Computed properties of CaV2Se4 (Pnma)

CaV2Se4 was modelled from CaV2O4 (Pnma) by replacing O by Se.

Method
The geometry is from r2SCAN (VASP, 520 eV cutoff) under symmetry constraints. Values from PBEsol (Quantum ESPRESSO) follow a separate relaxation.

Computing times, on virtual CPUs of a shared Intel Xeon server
Method | k-points | One run
r2SCAN (VASP) | 3×9×3 | not given
PBEsol (Quantum ESPRESSO) | 3×9×3 | 9.7 min on 16 CPUs
One run is the wall time to compute the 28-atom cell from scratch, at fixed geometry with those k-points, plus any analysis of its bands, orbitals and charges, which differs between methods.

r2SCAN tends to overstate a metal's moments. The density of states is a broadened average over interpolated bands, and can be 20% or more from the value at the Fermi level itself. The spins were started parallel, and another order may lie lower. A review of the runs doubts the density of states, as the average over energy may be far from the value at the Fermi level itself, and can even change the other way.

Properties
Property | r2SCAN | PBEsol
Formation energy (eV/atom) | −1.311 | −1.021
Spin moment per atom (μB) | 0.57 | 0.57
Volume per atom (Å³) | 21.23 | 20.23
Density of states within 0.4 eV of E_F (states/eV per atom) | 0.50 | 0.67

It has no band gap in r2SCAN, and the states at the Fermi level are mainly V d. PBEsol+DMFT in the program w2dynamics has no result, as it moved more charge than its fixed density allows.

Structure
{"space_group": "Pnma (No. 62)", "abc_angstrom": [11.745, 3.732, 13.561], "angles": [90, 90, 90], "sites": [["Se", "4c", 0.09, 0.25, 0.43], ["Se", "4c", 0.2982, 0.25, 0.1608], ["Se", "4c", 0.3806, 0.25, 0.4689], ["Se", "4c", 0.0335, 0.75, 0.2122], ["Ca", "4c", 0.2382, 0.25, 0.8323], ["V", "4c", 0.052, 0.25, 0.6169], ["V", "4c", 0.0877, 0.25, 0.0991]]}